Computed properties of InCuH2O2 (P-4m2)

This crystal was derived from NaLiH2O2 (C2; itself made from LiOH by substitution) by replacing Li by Cu, then replacing Na by In.

VASP relaxed the cell in PBE, with PBE PAW potentials (H, O, Cu, In_d), a 520 eV cutoff, Gaussian smearing of 0.1 eV. A copy was also relaxed with the machine-learned potential MACE-MPA-0.

Computing times, on virtual CPUs of a shared server
Method | k-points | One run
PBE (VASP) | 9×9×14 | 70 s on 1 CPU
MACE-MPA-0 | n/a | under 1 s on 1 CPU
One run is the wall time to compute the 6-atom cell from scratch, at fixed geometry with those k-points, plus any analysis of its bands, orbitals and charges, which differs between methods.

A machine-learned potential finds that this structure, once disturbed, distorts and gains at least 175 meV per atom. The density of states is a broadened average over interpolated bands, and can be 20% or more from the value at the Fermi level itself.

data_InCuH2O2
_symmetry_space_group_name_H-M 'P-4m2'
_symmetry_Int_Tables_number 115
_cell_length_a 4.848
_cell_length_b 4.848
_cell_length_c 2.889
_cell_angle_alpha 90
_cell_angle_beta 90
_cell_angle_gamma 90
loop_
_atom_site_label
_atom_site_fract_x
_atom_site_fract_y
_atom_site_fract_z
H1 0 0.5 0.1001
Cu1 0.5 0.5 0.5
O1 0 0.5 0.4411
In1 0 0 0.5

Method | Formation energy (eV/atom) | Volume per atom (Å³) | Density of states at E_F (states/eV per atom)
PBE | −0.532 | 11.32 | 0.11
MACE-MPA-0 | −0.628 | 11.51 | n/a

It has no band gap in PBE.

At 0 K, MACE-MPA-0 finds it unstable, with imaginary vibration at the zone centre (down to 168i cm⁻¹).